Relaxed structures: SnGe3Si2N8

In SnGe3Si2N8, every Sn atom was replaced by Ti, Zr or Hf. Each began in the structure of SnGe3Si2N8, and the atoms and the lattice relaxed within its symmetry.

ZrGe3Si2N8 (Pm), relaxed in PBEsol:
{"group": "Pm", "cell": {"a": 7.968, "b": 3.075, "c": 7.994, "beta": 117.27}, "sites": [["Ge", "1a", 0.7488, 0, 0.156], ["Ge", "1a", 0.8255, 0, 0.5859], ["Ge", "1b", 0.2396, 0.5, 0.8437], ["N", "1a", 0.2973, 0, 0.9879], ["N", "1a", 0.6584, 0, 0.3296], ["N", "1a", 0.6691, 0, 0.7053], ["N", "1a", 0.9998, 0, 0.3107], ["N", "1b", 0.3501, 0.5, 0.2958], ["N", "1b", 0.3581, 0.5, 0.695], ["N", "1b", 0.6925, 0.5, 0.0148], ["N", "1b", 0.9799, 0.5, 0.6534], ["Si", "1a", 0.4133, 0, 0.2353], ["Si", "1b", 0.5982, 0.5, 0.7714], ["Zr", "1b", 0.1694, 0.5, 0.4151]]}

HfGe3Si2N8 (Pm), relaxed in PBEsol:
{"group": "Pm", "cell": {"a": 7.966, "b": 3.073, "c": 7.993, "beta": 117.57}, "sites": [["Ge", "1a", 0.7505, 0, 0.1576], ["Ge", "1a", 0.8251, 0, 0.5876], ["Ge", "1b", 0.2392, 0.5, 0.8424], ["Hf", "1b", 0.1712, 0.5, 0.413], ["N", "1a", 0.0028, 0, 0.3123], ["N", "1a", 0.2983, 0, 0.9869], ["N", "1a", 0.6588, 0, 0.3301], ["N", "1a", 0.6679, 0, 0.7055], ["N", "1b", 0.3489, 0.5, 0.2948], ["N", "1b", 0.3561, 0.5, 0.6925], ["N", "1b", 0.6923, 0.5, 0.0156], ["N", "1b", 0.9784, 0.5, 0.6558], ["Si", "1a", 0.4133, 0, 0.2344], ["Si", "1b", 0.5973, 0.5, 0.7716]]}
